Relaxed structures from a DFT study of interstitial Au in HfO2 (P21/c)

They can include metastable forms and reference structures, such as a clean host or a free molecule. Learned potentials proposed many of the starting structures, and made any amorphous part.

A periodic cell (AuHf24O48, charge +3), relaxed in r2SCAN:
73
Lattice="5.9776 -5.1817 -5.2301 5.9776 5.1817 -5.2301 3.3847 0 10.4407" pbc="T T T"
O 8.417 0.868 -7.014
Hf 10.092 -0.225 -6.693
O 8.975 -1.754 -6.01
O 10.836 1.246 -5.311
O 6.224 -1.253 -5.163
O 11.335 -1.256 -5.109
O 6.142 3.915 -5.069
O 8.085 1.746 -4.466
O 8.005 -3.478 -4.371
Hf 9.845 -2.344 -4.131
Hf 9.86 2.68 -4.132
Hf 6.967 0.22 -3.78
Hf 12.025 0.187 -3.695
Hf 6.532 -4.992 -3.514
O 8.641 -0.877 -3.46
O 5.383 1.334 -2.801
O 5.164 -3.801 -2.65
O 10.43 1.299 -2.726
O 5.919 -1.387 -2.592
O 10.921 -1.357 -2.508
O 5.699 3.842 -2.443
O 7.551 -4.365 -1.812
O 7.612 0.833 -1.834
O 2.612 0.908 -1.773
O 12.725 0.852 -1.8
Hf 4.551 -0.195 -1.732
Hf 9.339 -0.232 -1.522
Hf 14.419 -0.223 -1.524
Hf 6.471 -2.819 -1.055
Hf 6.502 2.384 -1.092
O 3.078 -1.712 -0.877
O 8.197 3.46 -0.862
O 8.183 -1.76 -0.829
O 4.941 1.259 -0.176
O 9.973 1.254 -0.136
Au 2.55 -0.005 -0.008
O 5.373 -1.269 0.051
O 10.471 -1.262 0.102
O 7.18 -3.458 0.817
O 7.192 1.748 0.795
O 12.26 1.757 0.797
Hf 8.903 -2.376 1.075
Hf 8.912 2.802 1.065
Hf 6.025 0.217 1.491
Hf 11.106 0.225 1.488
O 2.492 -0.917 1.758
O 7.718 -0.861 1.768
O 12.837 -0.835 1.796
O 7.768 4.322 1.797
O 9.603 -3.842 2.522
O 4.394 1.309 2.452
O 9.524 1.351 2.474
O 4.863 -1.347 2.676
O 10.015 -1.306 2.691
O 10.074 3.866 2.743
O 6.698 0.851 3.401
Hf 3.37 -0.181 3.704
Hf 8.42 -0.194 3.66
Hf 5.563 -2.813 4.122
Hf 10.584 -2.687 4.099
Hf 10.599 2.336 4.097
Hf 5.556 2.373 4.132
O 7.289 -1.733 4.379
O 7.277 3.425 4.4
O 9.091 -3.92 5.147
O 3.981 1.239 5.104
O 9.109 1.248 5.075
O 4.508 -1.246 5.322
O 6.267 1.718 6.061
Hf 7.996 -2.37 6.253
Hf 7.965 2.789 6.289
Hf 5.12 0.175 6.723
O 6.918 -0.821 7.005

A periodic cell (AuHf24O48, charge +1), relaxed in r2SCAN:
73
Lattice="5.9776 -5.1817 -5.2301 5.9776 5.1817 -5.2301 3.3847 0 10.4407" pbc="T T T"
O 8.531 0.863 -7.026
Hf 10.298 -0.285 -6.908
Hf 7.327 -2.819 -6.333
Hf 7.302 2.396 -6.317
O 9.125 -1.841 -6.159
O 10.899 1.224 -5.38
O 11.457 -1.313 -5.173
O 6.232 3.955 -5.16
O 6.223 -1.268 -5.094
Au 9.158 0.25 -4.558
O 8.099 -3.492 -4.482
O 7.843 1.991 -4.263
Hf 9.842 -2.457 -4.197
Hf 12.039 0.189 -3.696
Hf 6.682 0.179 -3.61
O 8.407 -1.161 -3.274
O 5.337 -3.86 -2.758
O 5.242 1.337 -2.693
O 10.467 1.408 -2.701
O 5.868 3.808 -2.578
O 5.747 -1.342 -2.456
O 10.89 -1.315 -2.522
O 7.627 -4.294 -1.818
O 2.475 0.813 -1.801
O 7.628 0.815 -1.83
O 12.742 0.851 -1.811
Hf 14.473 -0.208 -1.551
Hf 4.185 -0.228 -1.491
Hf 9.352 -0.25 -1.484
Hf 6.476 -2.805 -1.072
Hf 6.497 2.364 -1.099
O 8.218 3.434 -0.85
O 3.066 -1.759 -0.777
O 8.161 -1.711 -0.758
O 4.911 1.226 -0.104
O 9.994 1.233 -0.108
O 5.368 -1.263 0.149
O 10.488 -1.264 0.11
O 7.199 -3.466 0.807
O 7.226 1.708 0.788
O 12.293 1.719 0.801
Hf 8.923 -2.388 1.101
Hf 8.935 2.793 1.075
Hf 3.801 -2.247 1.161
Hf 0.923 0.239 1.489
Hf 6.061 0.213 1.537
Hf 11.125 0.21 1.522
O 12.877 -0.861 1.723
O 7.757 -0.88 1.817
O 2.681 -0.752 1.8
O 7.764 4.308 1.781
O 9.568 -3.855 2.484
O 9.578 1.328 2.505
O 4.486 1.35 2.5
O 10.071 -1.338 2.724
O 10.065 3.831 2.71
O 4.95 -1.292 2.753
O 6.782 0.866 3.422
Hf 3.374 -0.183 3.724
Hf 8.487 -0.232 3.699
Hf 5.592 -2.804 4.141
Hf 5.604 2.375 4.129
O 7.313 -1.74 4.404
O 7.322 3.443 4.377
O 9.133 -3.917 5.09
O 9.114 1.237 5.113
O 4.023 1.265 5.108
O 4.518 -1.26 5.341
O 6.332 1.728 6.022
Hf 8.026 -2.4 6.292
Hf 8.066 2.794 6.252
Hf 5.169 0.207 6.734
O 6.887 -0.865 7.017

A periodic cell (AuHf24O48, charge -1), relaxed in r2SCAN:
73
Lattice="5.9776 -5.1817 -5.2301 5.9776 5.1817 -5.2301 3.3847 0 10.4407" pbc="T T T"
O 8.417 0.839 -7.01
Hf 10.173 -0.217 -6.763
Hf 7.32 -2.879 -6.333
Hf 7.275 2.404 -6.348
O 9.002 -1.767 -6.02
O 10.79 1.237 -5.313
O 11.383 -1.265 -5.174
O 6.113 -1.127 -5.156
O 6.176 3.976 -5.141
O 7.963 1.837 -4.432
Hf 9.919 -2.486 -4.28
Hf 9.745 2.817 -4.117
Hf 6.848 0.339 -3.763
Hf 11.958 0.215 -3.717
O 8.852 -0.523 -3.617
Au 7.544 -2.301 -3.37
O 5.302 1.375 -2.794
O 5.139 -3.904 -2.685
O 10.434 1.374 -2.707
O 10.914 -1.373 -2.553
O 5.759 3.848 -2.534
O 5.551 -1.281 -2.398
O 2.537 1.046 -2.107
O 7.605 0.84 -1.851
O 12.71 0.859 -1.826
O 7.511 -4.493 -1.655
Hf 9.346 -0.198 -1.575
Hf 14.436 -0.195 -1.559
Hf 4.057 -0.156 -1.494
Hf 6.478 2.386 -1.168
Hf 6.363 -2.83 -1.06
O 2.999 -1.708 -0.799
O 8.113 -1.678 -0.798
O 8.203 3.373 -0.819
O 4.992 1.263 -0.196
O 9.971 1.232 -0.136
O 10.464 -1.27 0.073
O 5.3 -1.27 0.162
O 2.464 1.033 0.292
O 7.141 -3.436 0.82
O 7.182 1.716 0.795
O 12.275 1.703 0.798
Hf 8.891 -2.375 1.056
Hf 8.879 2.796 1.075
Hf 6.029 0.18 1.498
Hf 11.095 0.196 1.509
Hf 0.938 0.26 1.535
O 7.724 -0.888 1.796
O 12.779 -0.909 1.804
O 7.711 4.322 1.764
O 2.564 -0.963 1.906
O 9.508 -3.869 2.448
O 4.442 1.282 2.441
O 9.531 1.327 2.461
O 10.023 -1.361 2.695
O 4.934 -1.334 2.733
O 10.018 3.86 2.696
O 6.748 0.865 3.374
Hf 3.331 -0.252 3.702
Hf 8.457 -0.216 3.674
Hf 5.571 -2.806 4.136
Hf 5.575 2.366 4.08
O 7.264 -1.721 4.411
O 7.268 3.485 4.366
O 9.094 1.324 5.045
O 9.119 -3.884 5.079
O 3.977 1.27 5.056
O 4.468 -1.271 5.31
O 6.334 1.699 5.896
Hf 8.005 -2.367 6.336
Hf 8.017 2.841 6.262
Hf 5.118 0.241 6.645
O 6.757 -0.896 7.009

A periodic cell (AuHf24O48, charge -3), relaxed in r2SCAN:
73
Lattice="5.9776 -5.1817 -5.2301 5.9776 5.1817 -5.2301 3.3847 0 10.4407" pbc="T T T"
O 8.371 0.77 -6.969
Hf 10.2 -0.198 -6.736
Hf 7.266 2.36 -6.297
Hf 7.433 -2.893 -6.248
O 9.122 -1.768 -5.997
O 10.787 1.262 -5.272
O 6.164 -1.177 -5.166
O 11.498 -1.157 -5.206
O 6.109 3.859 -5.115
O 7.953 1.789 -4.362
Hf 10.102 -2.332 -4.181
Hf 9.736 2.791 -4.113
Hf 4.682 -2.345 -4.037
Hf 6.843 0.198 -3.672
Hf 12.022 0.306 -3.721
Au 7.653 -2.615 -3.491
O 8.81 -0.596 -3.513
O 5.367 1.398 -2.775
O 10.444 1.386 -2.683
O 5.024 -3.864 -2.633
O 10.99 -1.295 -2.539
O 5.76 3.858 -2.536
O 5.477 -1.142 -2.34
O 2.746 1.413 -2.348
O 7.612 0.818 -1.773
O 12.747 0.926 -1.824
O 7.449 -4.492 -1.639
Hf 9.357 -0.188 -1.542
Hf 14.468 -0.185 -1.514
Hf 3.839 -0.082 -1.458
Hf 6.459 2.372 -1.175
Hf 6.304 -2.732 -1.143
O 8.209 3.363 -0.857
O 3.062 -1.87 -0.819
O 8.157 -1.708 -0.847
O 2.037 0.447 -0.328
O 4.902 1.296 -0.161
O 9.973 1.254 -0.114
O 10.48 -1.256 0.075
O 5.294 -1.259 0.202
O 7.164 -3.383 0.803
O 12.255 1.738 0.836
O 7.155 1.75 0.781
Hf 8.905 -2.366 1.049
Hf 8.882 2.815 1.083
Hf 0.872 0.178 1.48
Hf 6.017 0.182 1.491
Hf 11.114 0.205 1.532
O 7.732 -0.875 1.769
O 12.789 -0.909 1.791
O 7.742 4.354 1.765
O 2.602 -0.886 1.85
O 9.543 -3.889 2.468
O 4.489 1.337 2.454
O 9.527 1.337 2.466
O 10.016 -1.375 2.688
O 10.022 3.847 2.733
O 4.929 -1.305 2.766
O 6.799 0.89 3.31
Hf 3.267 -0.205 3.685
Hf 8.485 -0.236 3.682
Hf 5.606 2.358 4.048
Hf 5.58 -2.77 4.177
O 7.247 3.51 4.366
O 7.244 -1.654 4.465
O 3.972 1.299 5.049
O 8.981 -3.896 5.132
O 9.084 1.257 5.066
O 4.436 -1.233 5.333
O 6.381 1.593 5.739
Hf 7.975 2.771 6.298
Hf 5.109 0.289 6.651
O 6.678 -0.882 7.09

A periodic cell (AuHf24O48, charge -3, atomic moments summing to 1.6 μB), relaxed in r2SCAN:
73
Lattice="5.9776 -5.1817 -5.2301 5.9776 5.1817 -5.2301 3.3847 0 10.4407" pbc="T T T"
O 8.409 0.755 -7.061
Hf 10.165 -0.2 -6.723
Hf 7.332 2.346 -6.365
Hf 7.308 -2.84 -6.272
O 9.028 -1.744 -6.042
O 10.853 1.265 -5.33
O 6.188 -1.224 -5.187
O 11.336 -1.191 -5.099
O 6.177 3.834 -5.111
O 8.086 1.616 -4.579
O 7.811 -3.085 -4.266
Hf 9.791 -2.303 -4.157
Hf 9.702 2.84 -4.192
Hf 6.89 0.204 -3.786
Hf 11.991 0.249 -3.698
O 8.685 -0.761 -3.467
O 5.381 1.32 -2.858
O 8.169 3.466 -2.844
O 5.187 -3.824 -2.688
O 10.447 1.37 -2.735
O 5.858 -1.344 -2.589
O 10.932 -1.266 -2.491
O 5.638 3.842 -2.465
O 2.586 0.978 -1.959
O 7.652 0.848 -1.854
O 7.538 -4.369 -1.804
O 12.743 0.901 -1.798
Hf 4.294 -0.18 -1.596
Hf 9.351 -0.206 -1.548
Hf 14.447 -0.218 -1.507
Hf 6.674 2.481 -1.202
Hf 6.419 -2.796 -1.124
O 3.167 -1.936 -1.048
O 8.214 -1.772 -0.881
O 8.114 3.704 -0.497
O 5.141 1.389 -0.302
O 9.98 1.261 -0.147
O 5.532 -1.299 0.02
O 10.476 -1.266 0.094
Au 3.075 0.171 0.716
O 7.214 -3.484 0.781
O 7.292 1.712 0.766
O 12.277 1.734 0.803
Hf 8.904 -2.397 1.049
Hf 8.919 2.849 1.14
Hf 5.972 0.248 1.418
Hf 11.125 0.199 1.482
Hf 0.737 0.128 1.605
O 7.732 -0.878 1.737
O 12.815 -0.881 1.758
O 7.696 4.287 1.923
O 9.543 -3.878 2.49
O 9.572 1.325 2.468
O 4.534 1.487 2.528
O 10.029 -1.381 2.69
O 4.942 -1.306 2.704
O 10.066 3.871 2.73
O 6.777 0.884 3.353
Hf 3.281 -0.25 3.581
Hf 8.455 -0.227 3.633
Hf 5.557 -2.777 4.116
Hf 5.58 2.371 4.107
O 7.292 -1.728 4.375
O 7.27 3.474 4.416
O 9.102 1.241 5.028
O 9.035 -3.932 5.128
O 4.003 1.231 5.091
O 4.546 -1.294 5.341
O 6.322 1.695 5.951
Hf 8.044 -2.37 6.285
Hf 8.016 2.776 6.287
Hf 5.148 0.22 6.706
O 6.889 -0.838 6.948

A periodic cell (AuHf24O48, charge -2, atomic moments summing to 0.8 μB), relaxed in r2SCAN:
73
Lattice="5.9776 -5.1817 -5.2301 5.9776 5.1817 -5.2301 3.3847 0 10.4407" pbc="T T T"
O 8.389 0.788 -6.982
Hf 10.191 -0.201 -6.753
Hf 7.403 -2.908 -6.268
Hf 7.272 2.373 -6.311
O 9.089 -1.757 -5.979
O 10.792 1.258 -5.285
O 11.477 -1.169 -5.199
O 6.145 -1.175 -5.139
O 6.109 3.871 -5.121
O 7.958 1.805 -4.374
Hf 10.079 -2.311 -4.191
Hf 4.641 -2.35 -4.06
Hf 9.749 2.799 -4.121
Hf 6.842 0.244 -3.701
Hf 12.02 0.301 -3.716
Au 7.645 -2.605 -3.483
O 8.8 -0.595 -3.517
O 5.355 1.379 -2.777
O 5.094 -3.875 -2.663
O 10.438 1.387 -2.69
O 10.98 -1.293 -2.545
O 5.752 3.843 -2.537
O 5.545 -1.197 -2.39
O 2.734 1.383 -2.331
O 7.611 0.826 -1.789
O 12.739 0.922 -1.824
O 7.461 -4.509 -1.623
Hf 9.353 -0.184 -1.541
Hf 14.451 -0.189 -1.519
Hf 3.876 -0.088 -1.462
Hf 6.462 2.368 -1.169
Hf 6.329 -2.76 -1.11
O 3.063 -1.852 -0.826
O 8.154 -1.707 -0.845
O 8.21 3.357 -0.845
O 2.107 0.495 -0.249
O 4.904 1.308 -0.159
O 9.97 1.253 -0.113
O 10.475 -1.257 0.077
O 5.299 -1.252 0.18
O 7.16 -3.379 0.814
O 12.253 1.736 0.831
O 7.152 1.752 0.787
Hf 8.904 -2.36 1.058
Hf 8.879 2.812 1.087
Hf 0.882 0.138 1.483
Hf 6.012 0.189 1.492
Hf 11.104 0.202 1.529
O 7.728 -0.869 1.771
O 12.782 -0.913 1.798
O 7.741 4.357 1.767
O 2.6 -0.899 1.871
O 9.55 -3.882 2.479
O 4.46 1.345 2.452
O 9.529 1.341 2.47
O 10.012 -1.365 2.695
O 10.027 3.86 2.737
O 4.927 -1.303 2.757
O 6.784 0.892 3.313
Hf 3.279 -0.22 3.71
Hf 8.472 -0.231 3.681
Hf 5.593 2.36 4.051
Hf 5.569 -2.773 4.166
O 7.242 3.507 4.369
O 7.236 -1.658 4.462
O 9.003 -3.89 5.119
O 3.971 1.294 5.061
O 9.094 1.264 5.064
O 4.442 -1.24 5.335
O 6.378 1.595 5.745
Hf 7.968 2.772 6.289
Hf 5.111 0.284 6.653
O 6.698 -0.884 7.089

A periodic cell (AuHf24O48, atomic moments summing to 0.8 μB), relaxed in r2SCAN:
73
Lattice="5.9776 -5.1817 -5.2301 5.9776 5.1817 -5.2301 3.3847 0 10.4407" pbc="T T T"
O 8.533 0.914 -7.093
Hf 10.282 -0.253 -6.859
Hf 7.332 -2.834 -6.339
Hf 7.293 2.392 -6.308
O 9.131 -1.883 -6.195
O 11.048 1.251 -5.418
O 11.475 -1.327 -5.168
O 6.22 3.959 -5.162
O 6.215 -1.292 -5.086
Au 9.069 0.287 -4.576
O 8.099 -3.518 -4.513
Hf 9.8 -2.398 -4.198
O 7.796 2.036 -4.237
Hf 12.032 0.201 -3.733
Hf 6.69 0.141 -3.592
O 8.337 -1.302 -3.129
O 5.35 -3.863 -2.779
O 5.244 1.329 -2.693
O 10.478 1.412 -2.716
O 5.857 3.822 -2.561
O 10.899 -1.297 -2.52
O 5.719 -1.343 -2.446
O 7.662 -4.275 -1.842
O 2.469 0.788 -1.807
O 7.629 0.818 -1.828
O 12.751 0.859 -1.829
Hf 14.464 -0.214 -1.557
Hf 9.342 -0.267 -1.494
Hf 4.186 -0.225 -1.481
Hf 6.524 -2.794 -1.089
Hf 6.481 2.368 -1.105
O 8.217 3.441 -0.853
O 3.064 -1.766 -0.779
O 8.156 -1.657 -0.661
O 4.908 1.232 -0.107
O 9.995 1.236 -0.119
O 10.507 -1.268 0.111
O 5.365 -1.249 0.153
O 7.261 -3.48 0.814
O 7.236 1.695 0.776
O 12.299 1.71 0.771
Hf 8.934 -2.372 1.125
Hf 3.801 -2.262 1.14
Hf 8.932 2.792 1.067
Hf 0.923 0.232 1.484
Hf 6.047 0.228 1.532
Hf 11.131 0.217 1.511
O 12.878 -0.855 1.736
O 7.742 -0.884 1.849
O 2.688 -0.759 1.796
O 7.758 4.296 1.781
O 9.58 -3.862 2.487
O 9.564 1.323 2.498
O 4.489 1.368 2.492
O 10.074 -1.329 2.735
O 10.061 3.824 2.709
O 4.95 -1.288 2.75
O 6.779 0.875 3.424
Hf 3.383 -0.186 3.711
Hf 8.481 -0.231 3.707
Hf 5.591 -2.81 4.124
Hf 5.599 2.383 4.125
O 7.305 -1.735 4.408
O 7.321 3.443 4.387
O 9.125 -3.923 5.079
O 9.111 1.225 5.114
O 4.033 1.265 5.103
O 4.52 -1.263 5.339
O 6.336 1.727 6.027
Hf 8.024 -2.411 6.293
Hf 8.067 2.804 6.273
Hf 5.173 0.204 6.729
O 6.882 -0.876 7.014

A periodic cell (AuHf24O48, charge +2, atomic moments summing to 0.9 μB), relaxed in r2SCAN:
73
Lattice="5.9776 -5.1817 -5.2301 5.9776 5.1817 -5.2301 3.3847 0 10.4407" pbc="T T T"
O 8.414 0.833 -7.018
Hf 10.108 -0.23 -6.695
O 8.983 -1.751 -6.006
O 10.841 1.239 -5.31
O 6.219 -1.246 -5.164
O 11.329 -1.26 -5.103
O 6.149 3.913 -5.073
O 8.077 1.743 -4.469
O 7.944 -3.379 -4.31
Hf 9.804 -2.354 -4.125
Hf 9.835 2.717 -4.147
Hf 6.951 0.223 -3.779
Hf 12.009 0.191 -3.695
Hf 6.591 -4.994 -3.515
O 8.645 -0.842 -3.456
O 5.377 1.336 -2.803
O 5.178 -3.808 -2.655
O 10.424 1.318 -2.73
O 5.904 -1.38 -2.59
O 10.909 -1.353 -2.506
O 5.705 3.839 -2.442
O 2.621 0.971 -1.879
O 7.555 -4.362 -1.781
O 7.61 0.846 -1.829
O 12.718 0.849 -1.798
Hf 4.491 -0.194 -1.729
Hf 9.334 -0.222 -1.525
Hf 14.425 -0.221 -1.525
Hf 6.456 -2.812 -1.057
Hf 6.49 2.385 -1.084
O 3.139 -1.811 -0.937
O 8.176 -1.752 -0.832
O 8.181 3.462 -0.816
O 4.934 1.261 -0.171
O 9.975 1.255 -0.135
Au 2.55 -0.005 -0.009
O 5.381 -1.262 0.058
O 10.469 -1.262 0.101
O 7.173 -3.451 0.823
O 7.192 1.741 0.804
O 12.267 1.747 0.799
Hf 8.9 -2.379 1.076
Hf 8.911 2.806 1.075
Hf 6.02 0.214 1.492
Hf 11.11 0.215 1.49
O 7.726 -0.856 1.765
O 12.835 -0.851 1.794
O 7.757 4.321 1.801
O 2.483 -0.978 1.864
O 9.58 -3.847 2.516
O 4.395 1.308 2.458
O 9.535 1.347 2.473
O 4.887 -1.341 2.681
O 10.021 -1.325 2.696
O 10.071 3.867 2.737
O 6.71 0.853 3.396
Hf 3.363 -0.207 3.706
Hf 8.435 -0.198 3.661
Hf 5.566 -2.81 4.121
Hf 10.609 -2.724 4.113
Hf 10.64 2.346 4.091
Hf 5.556 2.369 4.122
O 7.294 -1.738 4.373
O 7.276 3.434 4.392
O 9.085 -3.927 5.139
O 3.982 1.245 5.106
O 9.116 1.252 5.069
O 4.507 -1.251 5.32
O 6.285 1.714 6.013
Hf 8.01 -2.376 6.253
Hf 7.977 2.791 6.281
Hf 5.126 0.201 6.72
O 6.912 -0.825 6.976

A periodic cell (AuHf24O48, charge -2, atomic moments summing to 0.8 μB), relaxed in r2SCAN:
73
Lattice="5.9776 -5.1817 -5.2301 5.9776 5.1817 -5.2301 3.3847 0 10.4407" pbc="T T T"
O 8.597 0.876 -7.051
Hf 10.235 -0.267 -6.698
Hf 7.336 2.345 -6.381
Hf 7.325 -2.86 -6.3
O 9.012 -1.721 -5.936
O 10.877 1.25 -5.356
O 6.256 -1.347 -5.087
O 11.371 -1.293 -5.111
O 6.242 3.865 -5.134
O 8.089 1.705 -4.454
O 8.075 -3.5 -4.402
Hf 9.776 2.795 -4.18
Hf 9.779 -2.389 -4.124
Hf 12.012 0.234 -3.753
Hf 6.895 0.197 -3.72
O 8.599 -0.895 -3.417
O 10.41 1.329 -2.78
O 5.321 -3.875 -2.743
O 5.322 1.337 -2.745
O 5.814 -1.345 -2.506
O 10.925 -1.277 -2.505
O 5.848 3.859 -2.504
O 12.779 0.971 -1.963
O 7.638 0.869 -1.862
O 7.63 -4.335 -1.811
O 2.546 0.864 -1.814
Hf 14.392 -0.261 -1.581
Hf 4.246 -0.211 -1.553
Hf 9.338 -0.216 -1.544
Hf 6.467 -2.812 -1.119
Hf 6.456 2.351 -1.128
O 8.196 3.425 -0.883
O 3.079 -1.733 -0.849
O 8.153 -1.726 -0.839
O 12.854 -0.952 -0.298
O 10.057 1.243 -0.212
O 4.872 1.259 -0.123
O 5.37 -1.241 0.091
O 10.349 -1.275 0.157
O 7.236 1.624 0.685
O 7.137 -3.375 0.772
O 12.338 1.716 0.764
Hf 8.959 2.783 1.008
Hf 8.879 -2.407 1.117
Hf 11.308 0.131 1.443
Hf 0.898 0.169 1.51
Hf 6.012 0.189 1.538
O 7.835 4.502 1.587
O 2.639 -0.869 1.774
O 7.745 -0.861 1.801
O 12.808 -1.069 2.074
O 9.795 1.232 2.369
O 9.573 -3.867 2.505
O 4.437 1.347 2.504
O 4.91 -1.388 2.661
O 10.196 3.874 2.652
O 10.043 -1.401 2.753
Au 7.803 2.345 3.331
O 6.509 0.496 3.562
Hf 8.5 -0.332 3.707
Hf 3.389 -0.225 3.679
Hf 5.595 -2.821 4.075
Hf 5.484 2.472 4.255
O 7.387 -1.844 4.387
O 9.163 -3.991 5.103
O 9.255 1.092 5.112
O 3.947 1.241 5.139
O 4.552 -1.255 5.266
O 6.278 1.754 6.065
Hf 7.978 2.835 6.229
Hf 8.067 -2.413 6.304
Hf 5.145 0.188 6.728
O 6.925 -0.853 6.968

A periodic cell (AuHf24O48, charge -3), relaxed in r2SCAN:
73
Lattice="5.9776 -5.1817 -5.2301 5.9776 5.1817 -5.2301 3.3847 0 10.4407" pbc="T T T"
O 8.439 0.851 -7.013
Hf 10.217 -0.196 -6.761
Hf 7.297 2.414 -6.357
Hf 7.358 -2.83 -6.227
O 9.076 -1.781 -6.109
O 10.826 1.267 -5.314
O 11.422 -1.253 -5.196
O 6.114 -1.07 -5.218
O 6.2 3.994 -5.144
O 7.954 1.881 -4.437
Hf 9.865 -2.451 -4.258
Hf 4.694 -2.359 -4.106
Hf 9.758 2.815 -4.1
O 8.912 -0.43 -3.801
Hf 6.877 0.331 -3.806
Hf 11.969 0.212 -3.733
Au 7.601 -2.274 -3.287
O 5.316 1.378 -2.81
O 5.187 -3.899 -2.696
O 10.447 1.368 -2.706
O 11.012 -1.338 -2.585
O 5.785 3.848 -2.549
O 5.573 -1.272 -2.403
O 2.538 1.037 -2.08
O 7.624 0.834 -1.912
O 12.73 0.864 -1.824
Hf 9.293 -0.326 -1.697
O 7.515 -4.513 -1.606
Hf 14.461 -0.183 -1.568
Hf 4.068 -0.147 -1.496
Hf 6.481 2.374 -1.176
Hf 6.455 -2.767 -0.996
O 3.018 -1.709 -0.803
O 8.228 3.342 -0.841
O 8.006 -1.493 -0.518
O 5.011 1.266 -0.199
O 10.003 1.206 -0.132
O 10.481 -1.294 0.052
O 5.282 -1.254 0.186
O 2.491 0.996 0.298
O 7.222 1.687 0.769
O 12.296 1.718 0.816
O 7.188 -3.448 0.861
Hf 8.912 -2.338 1.118
Hf 8.903 2.783 1.056
Hf 6.027 0.199 1.504
Hf 11.111 0.203 1.49
Hf 0.95 0.289 1.535
O 7.745 4.315 1.748
O 12.814 -0.873 1.775
O 2.578 -0.951 1.916
O 7.677 -0.922 1.915
O 9.518 -3.871 2.471
O 4.476 1.236 2.46
O 9.546 1.334 2.458
O 10.042 -1.33 2.685
O 10.044 3.859 2.694
O 4.941 -1.352 2.751
O 6.771 0.921 3.372
Hf 3.345 -0.245 3.713
Hf 8.444 -0.198 3.678
Hf 5.576 -2.831 4.149
Hf 5.559 2.387 4.077
O 7.254 -1.7 4.444
O 7.282 3.497 4.367
O 9.102 1.362 5.037
O 9.08 -3.894 5.076
O 3.977 1.288 5.069
O 4.473 -1.255 5.318
O 6.344 1.714 5.9
Hf 8.036 2.858 6.255
Hf 5.137 0.26 6.668
O 6.779 -0.877 7.011
